Relaxed structures: Mn2CrO4

In Mn2CrO4, one O atom in 16 (next to 2 Cr and 2 Mn) was replaced by N or Cl. All runs used one cell of 28 atoms, in which the atoms and the lattice relaxed.

Mn2CrO4 (C2/c), spin-polarized, relaxed in r2SCAN (VASP):
{"group": "C2/c", "cell": {"a": 8.259, "b": 8.327, "c": 6.003, "beta": 132.65}, "sites": [["Cr", "4b", 0, 0.5, 0], ["Mn", "4d", 0.25, 0.25, 0.5], ["Mn", "4e", 0, 0.1197, 0.75], ["O", "8f", 0.0199, 0.2621, 0.5012], ["O", "8f", 0.2197, 0.4847, 0.4545]]}

Mn2CrO4 (C2/c), spin-polarized, relaxed in PBEsol (VASP):
{"group": "C2/c", "cell": {"a": 8.183, "b": 8.214, "c": 5.958, "beta": 132.81}, "sites": [["Cr", "4b", 0, 0.5, 0], ["Mn", "4d", 0.25, 0.25, 0.5], ["Mn", "4e", 0, 0.1199, 0.75], ["O", "8f", 0.0203, 0.2608, 0.5051], ["O", "8f", 0.2199, 0.4858, 0.4546]]}

N substituting for O (next to 2 Cr and 2 Mn) in Mn2CrO4 (C2/c), 1 in 16, spin-polarized, relaxed in r2SCAN (VASP):
28
Lattice="0.0515 -4.1376 4.3315 0.0544 4.1775 4.3694 -8.3131 -0.0027 0.0249" pbc="T T T"
N -6.177 0.13 0.175
Mn -1.028 0.981 1.09
O -4.211 0.156 2.005
Mn 0.015 -2.074 2.206
Cr -6.214 0.011 2.171
O -6.349 -1.997 2.403
O -8.209 -0.139 2.397
Mn -3.075 -0.97 3.27
O -6.26 -0.059 4.226
O -4.29 -2.164 4.294
Mn -6.188 -2.133 4.365
O -8.08 -1.949 4.427
Cr -8.234 0.027 4.393
O -0.093 2.006 4.355
Mn -2.019 2.101 4.363
O -3.945 2.182 4.37
O -1.939 0.159 4.535
Mn -5.149 1.052 5.493
O -6.02 -2.117 6.326
O 0.002 0.172 6.363
Mn -4.067 -2.045 6.49
O -2.164 -1.956 6.493
Cr -1.996 0.027 6.533
O -1.831 2.011 6.566
O -3.991 -0.114 6.691
Mn -7.152 -0.972 7.612
O -2.031 -0.107 8.519
Cr -4.102 0.026 8.694

N substituting for O (next to 2 Cr and 2 Mn) in Mn2CrO4 (C2/c), 1 in 16, spin-polarized, relaxed in PBEsol (VASP):
28
Lattice="0.0421 -4.0882 4.2831 0.0406 4.1274 4.3205 -8.2116 0.0014 0.0455" pbc="T T T"
N -6.113 0.121 0.187
Mn -1.022 0.977 1.082
O -4.163 0.131 1.985
Mn 0.008 -2.046 2.186
Cr -6.149 0.01 2.154
O -6.271 -1.971 2.378
O -8.121 -0.117 2.392
Mn -3.045 -0.961 3.241
O -4.224 -2.139 4.237
O -6.184 -0.041 4.198
Mn -6.125 -2.106 4.33
O -0.082 1.998 4.295
O -3.919 2.145 4.338
Mn -2.004 2.08 4.319
O -8.013 -1.921 4.411
Cr -8.138 0.034 4.368
O -1.927 0.152 4.488
Mn -5.105 1.056 5.449
O -5.97 -2.084 6.294
O -0.003 0.155 6.302
Mn -4.033 -2.028 6.422
O -2.138 -1.94 6.414
Cr -1.989 0.028 6.466
O -1.842 1.995 6.51
O -3.967 -0.103 6.621
Mn -7.063 -0.957 7.555
O -2.026 -0.092 8.433
Cr -4.094 0.017 8.598

Cl substituting for O (next to 2 Cr and 2 Mn) in Mn2CrO4 (C2/c), 1 in 16, spin-polarized, relaxed in r2SCAN (VASP):
28
Lattice="0.0708 -4.3504 4.3021 0.044 4.3654 4.3158 -8.4275 0.0269 0.0169" pbc="T T T"
Mn -1.068 1.078 1.135
O -4.315 0.053 2.032
O -6.263 1.953 1.974
Mn 0.028 -2.126 2.202
Mn -4.145 2.205 2.194
Cr -6.278 0.012 2.31
O -6.435 -1.99 2.441
O -8.321 -0.138 2.381
Mn -3.139 -1.094 3.25
O -6.362 0.122 4.245
Cr -4.033 -4.321 4.322
O -4.344 -2.332 4.338
O -0.144 2.013 4.323
Mn -2.03 2.205 4.337
O -3.925 2.396 4.345
Cl -6.415 4.101 4.261
Mn -6.249 -2.05 4.392
Cr 0.032 0.054 4.355
O -8.179 -1.91 4.511
O -1.952 0.005 4.491
Mn -5.153 1.222 5.496
O -0.024 0.3 6.33
O -1.88 2.121 6.33
Cr -2.02 0.088 6.479
O -3.977 0.003 6.641
O -1.923 -1.923 6.676
Mn -7.789 -1.448 6.998
O -2.072 0.112 8.479

Cl substituting for O (next to 2 Cr and 2 Mn) in Mn2CrO4 (C2/c), 1 in 16, spin-polarized, relaxed in PBEsol (VASP):
28
Lattice="0.0611 -4.3052 4.2385 0.0321 4.3265 4.2586 -8.3295 0.0291 0.0365" pbc="T T T"
Cr -4.054 0.043 0.048
Mn -1.055 1.101 1.136
O -4.25 0.08 2.036
O -6.177 1.952 1.985
Mn 0.03 -2.112 2.163
Mn -4.115 2.2 2.188
O -8.229 -0.118 2.348
Cr -6.203 0.024 2.291
O -6.329 -1.962 2.406
Mn -3.101 -1.105 3.198
O -6.295 0.142 4.209
O -0.15 1.98 4.238
Cl -6.351 4.095 4.217
O -4.274 -2.291 4.295
Mn -6.176 -2.017 4.342
Cr 0.021 0.041 4.284
Mn -2.029 2.179 4.283
O -3.922 2.385 4.311
O -8.106 -1.907 4.435
O -1.949 -0.027 4.422
Mn -5.107 1.224 5.434
O -0.046 0.266 6.236
O -1.898 2.086 6.237
Cr -2.014 0.078 6.394
O -1.982 -1.922 6.577
O -3.964 0.002 6.558
Mn -7.673 -1.416 6.944
O -2.061 0.132 8.374
